Relaxed structures: PdSb2

Biaxial strain was applied to PdSb2 in the (001) plane. Positive strain is tensile. The atoms and the rest of the lattice relaxed, so that the only stress is the imposed one.

PdSb2 (C2/c), -1.2% biaxial strain in the (001) plane, relaxed in PBEsol (VASP):
{"group": "C2/c", "cell": {"a": 7.173, "b": 6.688, "c": 6.813, "beta": 116.78}, "sites": [["Pd", "4c", 0.25, 0.25, 0], ["Sb", "8f", 0.2224, 0.3962, 0.3374]]}

PdSb2 (C2/c), -2.4% biaxial strain in the (001) plane, relaxed in PBEsol (VASP):
{"group": "C2/c", "cell": {"a": 7.085, "b": 6.607, "c": 6.857, "beta": 115.95}, "sites": [["Pd", "4c", 0.25, 0.25, 0], ["Sb", "8f", 0.2238, 0.3946, 0.3371]]}

PdSb2 (C2/c), -3.6% biaxial strain in the (001) plane, relaxed in PBEsol (VASP):
{"group": "C2/c", "cell": {"a": 6.998, "b": 6.526, "c": 6.926, "beta": 115.78}, "sites": [["Pd", "4c", 0.25, 0.25, 0], ["Sb", "8f", 0.227, 0.3926, 0.337]]}

PdSb2 (C2/c), -3.6% biaxial strain in the (001) plane, other dimensions held, relaxed in PBEsol (VASP):
{"group": "C2/c", "cell": {"a": 6.999, "b": 6.526, "c": 6.72, "beta": 116.77}, "sites": [["Pd", "4c", 0.25, 0.25, 0], ["Sb", "8f", 0.2269, 0.3949, 0.3386]]}
